Relaxed structures: SiC

The amount of Br in SiC was varied, by putting it in place of one C atom in cells of 54, 32 and 16 atoms. In each cell the atoms and the lattice relaxed.

Br substituting for C in SiC (F-43m), 6.25% Br, spin-polarized, relaxed in r2SCAN (our DFT code):
{"group": "I-43m", "cell": {"a": 8.848}, "sites": [["Br", "2a", 0, 0, 0], ["C", "6b", 0, 0, 0.5], ["C", "24g", 0.0008, 0.2537, 0.7463], ["Si", "8c", 0.1608, 0.1608, 0.1608], ["Si", "24g", 0.1234, 0.1234, 0.6257]]}

Br substituting for C in SiC (F-43m), 6.25% Br, spin-polarized, relaxed in PBEsol (Quantum ESPRESSO):
{"group": "I-43m", "cell": {"a": 8.836}, "sites": [["Br", "2a", 0, 0, 0], ["C", "6b", 0, 0, 0.5], ["C", "24g", 0.0011, 0.2537, 0.7463], ["Si", "8c", 0.1586, 0.1586, 0.1586], ["Si", "24g", 0.1226, 0.1226, 0.6249]]}

Br substituting for C in SiC (F-43m), 12.5% Br, relaxed in r2SCAN (our DFT code):
{"group": "F-43m", "cell": {"a": 8.986}, "sites": [["Br", "4d", 0.25, 0.25, 0.75], ["C", "4c", 0.25, 0.25, 0.25], ["C", "24f", 0, 0, 0.2444], ["Si", "16e", 0.0968, 0.0968, 0.5968], ["Si", "16e", 0.1261, 0.1261, 0.1261]]}

Br substituting for C in SiC (F-43m), 12.5% Br, relaxed in PBEsol (Quantum ESPRESSO):
{"group": "F-43m", "cell": {"a": 8.981}, "sites": [["Br", "4d", 0.25, 0.25, 0.75], ["C", "4c", 0.25, 0.25, 0.25], ["C", "24f", 0, 0, 0.2441], ["Si", "16e", 0.0972, 0.0972, 0.5972], ["Si", "16e", 0.1261, 0.1261, 0.1261]]}
